HfAu3 (I4/mmm)

This crystal was derived from TiAu3 (I4/mmm) by replacing Ti by Hf.

We optimised the atoms and lattice with plane-wave r2SCAN, keeping the symmetry. For comparison we relaxed it with the hybrid HSE06.

Computing times, on virtual CPUs of a shared AMD EPYC server
Method | k-points | One run
r2SCAN | 13×13×13 | 81 s on 1 CPU
r2SCAN+SOC | 13×13×13 | 1.8 min on 2 CPUs
HSE06 | 11×11×11 | 40 s on 12 CPUs
HISS | 11×11×11 | 39 s on 12 CPUs
One run is the wall time to compute the 4-atom cell from scratch, at fixed geometry with those k-points, plus any analysis of its bands, orbitals and charges, which differs between methods.

A machine-learned potential finds that this structure, once disturbed, distorts and gains at least 13 meV per atom. The plasma energy is the unscreened one, from the bands' slopes on the Fermi surface, which was sampled on a fine grid of its own, and not on the k-mesh. It is not the plasmon's energy, which is shifted by transitions between bands. Among metals that have been measured, Drude fits to optical data mostly come within 10% of such values for simple and noble metals. They are up to about 40% lower for transition metals and their compounds, and lower still for strongly correlated ones. The mean over directions is a root mean square. Spin-orbit coupling can matter with Au and Hf: in tests on metals with 5d elements, it lowered the plasma energy by 5% typically and 17% at most. The product ρλ of resistivity and mean free path follows from the Fermi surface alone, which was sampled on a fine grid of its own, and not on the k-mesh. It assumes one mean free path λ for all electrons, and gives neither ρ nor λ by itself. The smaller it is, the less resistivity a thin film's or wire's surfaces add. As a guide to real films it is rough: among metals that have been measured, fits to resistivity against thickness match it for some, and are larger for most, at times tenfold. The mean over directions is a harmonic one, and can be far from the value in any one direction: here the values in the basal plane and along c differ by a factor of up to 1.6. Spin-orbit coupling can matter with Au and Hf: in tests on W and Pt, it raised ρλ by 10 to 25%. HSE06 tends to make a metal's bands too wide and its moments too large, so a GGA is often nearer to measurement.

The crystal is tetragonal (I4/mmm). Its primitive cell in extended XYZ format, in Å:
4
Lattice="-2.1602 2.1602 3.865 2.1602 -2.1602 3.865 2.1602 2.1602 -3.865" pbc="T T T"
Hf 0 0 0
Au 0 0 3.865
Au 0 2.16 1.932
Au 2.16 0 1.932

Property | Method and value
Formation energy (eV/atom) | r2SCAN gives −0.450, HSE06 gives −0.431
Volume per atom (Å³) | r2SCAN gives 18.04, HSE06 gives 18.09
Drude plasma energy (mean over directions), in eV | r2SCAN gives 5.61
Resistivity times mean free path, ρλ (mean over directions), in 10⁻¹⁶ Ω m² | r2SCAN gives 11.6

It has no band gap in r2SCAN. It has none in HSE06 or HISS either.

At 0 K, PBEsol in a DFT program finds no imaginary vibration at the zone centre, though the machine-learned potential MACE-MPA-0 finds a vibration that is very soft or unstable.